Computed properties of Zn2Hg2S3Se (R3m)

This crystal was built from Cd2Hg2S3Se (R3m; itself made from CdS by substitution) by replacing Cd by Zn.

How was it computed?
The DFT code relaxed the cell in PBE, with the DFT code's soft PAW datasets, plane waves to 420 eV, Gaussian smearing of 0.1 eV. A copy was also relaxed with the machine-learned potential MACE-MPA-0.

Computing times, on virtual CPUs of a shared Intel Xeon (Granite Rapids) server
Method | k-points | One run
PBE | 10×10×10 | 3.5 min on 2 CPUs
MACE-MPA-0 | n/a | under 1 s on 1 CPU
One run is the wall time to compute the 8-atom cell from scratch, at fixed geometry with those k-points, plus any analysis of its bands, orbitals and charges, which differs between methods.

Spin-orbit coupling is left out of the properties listed below, though the crystal holds Hg. The formation energy's elemental references include the S8 molecule.

Where are the atoms?
data_Zn2Hg2S3Se
_symmetry_space_group_name_H-M 'R3m'
_symmetry_Int_Tables_number 160
_cell_length_a 4.085
_cell_length_b 4.085
_cell_length_c 40.255
_cell_angle_alpha 90
_cell_angle_beta 90
_cell_angle_gamma 120
loop_
_atom_site_label
_atom_site_fract_x
_atom_site_fract_y
_atom_site_fract_z
S1 0 0 0.0601
S2 0 0 0.8156
S3 0 0 0.5572
Se1 0 0 0.3151
Zn1 0 0 0.002
Zn2 0 0 0.499
Hg1 0 0 0.7519
Hg2 0 0 0.2489

What does the calculation predict?
Property | Method and value
Band gap (eV) | PBE gives 0.25
Formation energy (eV/atom) | PBE gives −0.444, MACE-MPA-0 gives −0.441
Volume per atom (Å³) | PBE gives 24.24, MACE-MPA-0 gives 24.44
Bulk modulus (GPa) | MACE-MPA-0 gives 54

The PBE gap is so narrow that the bands may be crossed or inverted. The force field Stillinger-Weber disagrees on the bulk modulus, giving 78 GPa.

What is known of its stability?
At 0 K, MACE-MPA-0 finds no imaginary vibration in a supercell of 32 atoms.